Relaxed structures: ScN

Films of ScN with (001) faces were cut to different thicknesses. Each has the bulk's composition, and bare surfaces. The in-plane lattice was held at the bulk's, and all atoms relaxed.

The (001) surface of ScN (Fm-3m), 13.4 Å film, relaxed in PBEsol (VASP):
12
Lattice="3.1626 0 0 0 3.1626 0 0 0 24.1615" pbc="T T F"
N 0 0 6.54
Sc 1.581 1.581 6.55
Sc 0 0 8.727
N 1.581 1.581 8.716
N 0 0 10.965
Sc 1.581 1.581 10.963
Sc 0 0 13.198
N 1.581 1.581 13.197
N 0 0 15.445
Sc 1.581 1.581 15.435
Sc 0 0 17.611
N 1.581 1.581 17.622
